Relaxed structures: Co3Ni

A uniaxial stress strained Co3Ni along [1-100]. Positive strain is tensile. The atoms and the rest of the lattice relaxed, so that the only stress is the imposed one.

Co3Ni (P63/mmc), spin-polarized, relaxed in PBEsol (VASP):
{"group": "P6_3/mmc", "cell": {"a": 4.903, "c": 3.97}, "sites": [["Co", "6h", 0.1656, 0.3311, 0.25], ["Ni", "2d", "1/3", "2/3", 0.75]]}

Co3Ni (P63/mmc), -0.8% uniaxial strain along [1-100], spin-polarized, relaxed in PBEsol (VASP):
{"group": "Cmcm", "cell": {"a": 4.919, "b": 8.425, "c": 3.975}, "sites": [["Co", "4c", 0, 0.1654, 0.75], ["Co", "8g", 0.2481, 0.0833, 0.25], ["Ni", "4c", 0, 0.3341, 0.25]]}

Co3Ni (P63/mmc), -1.6% uniaxial strain along [1-100], spin-polarized, relaxed in PBEsol (VASP):
{"group": "Cmcm", "cell": {"a": 4.936, "b": 8.357, "c": 3.98}, "sites": [["Co", "4c", 0, 0.1651, 0.75], ["Co", "8g", 0.2479, 0.0839, 0.25], ["Ni", "4c", 0, 0.3348, 0.25]]}

Co3Ni (P63/mmc), -2.4% uniaxial strain along [1-100], spin-polarized, relaxed in PBEsol (VASP):
{"group": "Cmcm", "cell": {"a": 4.955, "b": 8.289, "c": 3.983}, "sites": [["Co", "4c", 0, 0.1648, 0.75], ["Co", "8g", 0.2476, 0.0845, 0.25], ["Ni", "4c", 0, 0.3357, 0.25]]}

Co3Ni (P63/mmc), -2.4% uniaxial strain along [1-100], other dimensions held, spin-polarized, relaxed in PBEsol (VASP):
{"group": "Cmcm", "cell": {"a": 4.903, "b": 8.289, "c": 3.97}, "sites": [["Co", "4c", 0, 0.1651, 0.75], ["Co", "8g", 0.248, 0.084, 0.25], ["Ni", "4c", 0, 0.3349, 0.25]]}
